Relaxed structures: La11ZrZn12Sn12

A second Zr atom was put on La sites at different distances from the first, in Zr-doped LaZnSn. All runs used one cell of 36 atoms, in which the atoms and the lattice relaxed.

La11ZrZn12Sn12 (P-31m), relaxed in r2SCAN:
{"group": "P-31m", "cell": {"a": 7.895, "c": 17.159}, "sites": [["La", "1b", 0, 0, 0.5], ["La", "2c", "1/3", "2/3", 0], ["La", "2d", "1/3", "2/3", 0.5], ["La", "2e", 0, 0, 0.2446], ["La", "4h", "1/3", "2/3", 0.2457], ["Sn", "6k", 0, 0.3197, 0.89], ["Sn", "6k", 0, 0.3335, 0.6197], ["Zn", "6k", 0, 0.3332, 0.3445], ["Zn", "6k", 0, 0.3394, 0.1481], ["Zr", "1a", 0, 0, 0]]}

La11ZrZn12Sn12 (P-31m), relaxed in PBEsol:
{"group": "P-31m", "cell": {"a": 7.865, "c": 16.563}, "sites": [["La", "1b", 0, 0, 0.5], ["La", "2c", "1/3", "2/3", 0], ["La", "2d", "1/3", "2/3", 0.5], ["La", "2e", 0, 0, 0.2444], ["La", "4h", "1/3", "2/3", 0.2455], ["Sn", "6k", 0, 0.3199, 0.8902], ["Sn", "6k", 0, 0.3335, 0.6197], ["Zn", "6k", 0, 0.3332, 0.3441], ["Zn", "6k", 0, 0.3395, 0.1477], ["Zr", "1a", 0, 0, 0]]}

La5ZrZn6Sn6 (P31m), close pair, relaxed in r2SCAN:
{"group": "P31m", "cell": {"a": 7.871, "c": 16.893}, "sites": [["La", "1a", 0, 0, 0.4938], ["La", "1a", 0, 0, 0.7554], ["La", "2b", "1/3", "2/3", 0.0043], ["La", "2b", "1/3", "2/3", 0.2459], ["La", "2b", "1/3", "2/3", 0.4965], ["La", "2b", "1/3", "2/3", 0.7546], ["Sn", "3c", 0, 0.3193, 0.8928], ["Sn", "3c", 0, 0.3329, 0.6173], ["Sn", "3c", 0, 0.6642, 0.3749], ["Sn", "3c", 0, 0.6803, 0.1162], ["Zn", "3c", 0, 0.3198, 0.3341], ["Zn", "3c", 0, 0.3284, 0.1564], ["Zn", "3c", 0, 0.6602, 0.8544], ["Zn", "3c", 0, 0.6665, 0.6533], ["Zr", "1a", 0, 0, 0.0071], ["Zr", "1a", 0, 0, 0.2428]]}

La5ZrZn6Sn6 (P31m), close pair, relaxed in PBEsol:
{"group": "P31m", "cell": {"a": 7.841, "c": 16.32}, "sites": [["La", "1a", 0, 0, 0.4934], ["La", "1a", 0, 0, 0.7556], ["La", "2b", "1/3", "2/3", 0.0042], ["La", "2b", "1/3", "2/3", 0.2457], ["La", "2b", "1/3", "2/3", 0.4965], ["La", "2b", "1/3", "2/3", 0.7547], ["Sn", "3c", 0, 0.3193, 0.8929], ["Sn", "3c", 0, 0.3326, 0.6175], ["Sn", "3c", 0, 0.6643, 0.3753], ["Sn", "3c", 0, 0.6797, 0.1158], ["Zn", "3c", 0, 0.3206, 0.3347], ["Zn", "3c", 0, 0.3291, 0.1549], ["Zn", "3c", 0, 0.6599, 0.8547], ["Zn", "3c", 0, 0.6663, 0.6537], ["Zr", "1a", 0, 0, 0.0075], ["Zr", "1a", 0, 0, 0.2429]]}

La5ZrZn6Sn6 (P-31m), middle pair, relaxed in r2SCAN:
{"group": "P-31m", "cell": {"a": 7.848, "c": 17.0}, "sites": [["La", "1a", 0, 0, 0], ["La", "1b", 0, 0, 0.5], ["La", "2d", "1/3", "2/3", 0.5], ["La", "2e", 0, 0, 0.2418], ["La", "4h", "1/3", "2/3", 0.2397], ["Sn", "6k", 0, 0.333, 0.6223], ["Sn", "6k", 0, 0.3462, 0.8961], ["Zn", "6k", 0, 0.3271, 0.1395], ["Zn", "6k", 0, 0.3338, 0.3452], ["Zr", "2c", "1/3", "2/3", 0]]}

La5ZrZn6Sn6 (P-31m), middle pair, relaxed in PBEsol:
{"group": "P-31m", "cell": {"a": 7.839, "c": 16.314}, "sites": [["La", "1a", 0, 0, 0], ["La", "1b", 0, 0, 0.5], ["La", "2d", "1/3", "2/3", 0.5], ["La", "2e", 0, 0, 0.2415], ["La", "4h", "1/3", "2/3", 0.2395], ["Sn", "6k", 0, 0.3331, 0.6222], ["Sn", "6k", 0, 0.3457, 0.8961], ["Zn", "6k", 0, 0.3275, 0.1395], ["Zn", "6k", 0, 0.3338, 0.343], ["Zr", "2c", "1/3", "2/3", 0]]}

La5ZrZn6Sn6 (P3), far pair, relaxed in r2SCAN:
{"group": "P3", "cell": {"a": 7.866, "c": 16.913}, "sites": [["La", "1a", 0, 0, 0.2447], ["La", "1a", 0, 0, 0.4966], ["La", "1a", 0, 0, 0.7555], ["La", "1b", "1/3", "2/3", 0.0074], ["La", "1b", "1/3", "2/3", 0.4937], ["La", "1b", "1/3", "2/3", 0.7546], ["La", "1c", "2/3", "1/3", 0.0032], ["La", "1c", "2/3", "1/3", 0.2454], ["La", "1c", "2/3", "1/3", 0.4965], ["La", "1c", "2/3", "1/3", 0.7543], ["Sn", "3d", 0.0005, 0.3342, 0.6173], ["Sn", "3d", 0.0012, 0.3208, 0.8924], ["Sn", "3d", 0.3215, 0.3157, 0.1151], ["Sn", "3d", 0.3333, 0.3314, 0.375], ["Zn", "3d", 0.0124, 0.3458, 0.3345], ["Zn", "3d", 0.0145, 0.3542, 0.1574], ["Zn", "3d", 0.3331, 0.3329, 0.6532], ["Zn", "3d", 0.3397, 0.339, 0.8544], ["Zr", "1a", 0, 0, 0.0034], ["Zr", "1b", "1/3", "2/3", 0.2464]]}

La5ZrZn6Sn6 (P3), far pair, relaxed in PBEsol:
{"group": "P3", "cell": {"a": 7.837, "c": 16.345}, "sites": [["La", "1a", 0, 0, 0.2447], ["La", "1a", 0, 0, 0.4965], ["La", "1a", 0, 0, 0.7556], ["La", "1b", "1/3", "2/3", 0.0072], ["La", "1b", "1/3", "2/3", 0.4937], ["La", "1b", "1/3", "2/3", 0.7547], ["La", "1c", "2/3", "1/3", 0.0031], ["La", "1c", "2/3", "1/3", 0.2453], ["La", "1c", "2/3", "1/3", 0.4964], ["La", "1c", "2/3", "1/3", 0.7544], ["Sn", "3d", 0.0007, 0.3342, 0.6174], ["Sn", "3d", 0.0011, 0.3208, 0.8925], ["Sn", "3d", 0.3218, 0.3166, 0.1145], ["Sn", "3d", 0.3334, 0.3316, 0.3754], ["Zn", "3d", 0.0118, 0.3451, 0.3351], ["Zn", "3d", 0.0134, 0.353, 0.1562], ["Zn", "3d", 0.3331, 0.3327, 0.6537], ["Zn", "3d", 0.3398, 0.3391, 0.8547], ["Zr", "1a", 0, 0, 0.0039], ["Zr", "1b", "1/3", "2/3", 0.2459]]}
